Ga4P2AsSb (R3m)

This crystal was modelled from In4P2AsSb (R3m; itself made from In2PAs by substitution) by replacing In by Ga.

Method
PBEsol: plane-wave DFT (our DFT code), gave the structure
HSE06: hybrid DFT (our DFT code), at the PBEsol geometry
MACE-MPA-0+D3(BJ): machine-learned potential, relaxed for itself
PBE: plane-wave DFT (VASP), relaxed for itself

Computing times, on virtual CPUs of a shared Intel Xeon (Granite Rapids) server
Method | k-points | One run
PBEsol (our DFT code) | 6×6×6 | 67 s on 1 CPU
PBE (VASP) | 6×6×6 | not given
HSE06 (our DFT code) | 4×4×4 | 3.2 min on 2 CPUs
MACE-MPA-0+D3(BJ) | n/a | under 1 s on 1 CPU
One run is the wall time to compute the 8-atom cell from scratch, at fixed geometry with those k-points, plus any analysis of its bands, orbitals and charges, which differs between methods.

The formation energy's elemental references include orthorhombic P.

Structure
The crystal is trigonal (R3m). Its primitive cell in POSCAR format:
Ga4P2AsSb
1.0
-4.0059 0 0
2.0029 -3.4692 0
2.0029 1.1564 13.0984
P As Ga Sb
2 1 4 1
Direct
0.6305 0.3153 0.9458
0.62 0.81 0.43
0.1251 0.0625 0.1876
0.9893 0.4947 0.484
0.5113 0.2557 0.767
0.0002 0.0001 0.0003
0.4998 0.7499 0.2497
0.1237 0.5619 0.6856

Properties
Method | Band gap (eV) | Formation energy (eV/atom) | Volume per atom (Å³) | Highest TO phonon at Γ (cm⁻¹)
PBEsol | 0.00 | −0.254 | 22.75 | 355
HSE06 | 0.42 | n/a | n/a | n/a
MACE-MPA-0+D3(BJ) | n/a | −0.266 | 22.80 | 365
PBE | 0.00 | −0.278 | 23.76 | n/a

It has no band gap in PBEsol.

Stability
At 0 K, MACE-MPA-0+D3(BJ) finds no imaginary vibration in a supercell of 32 atoms.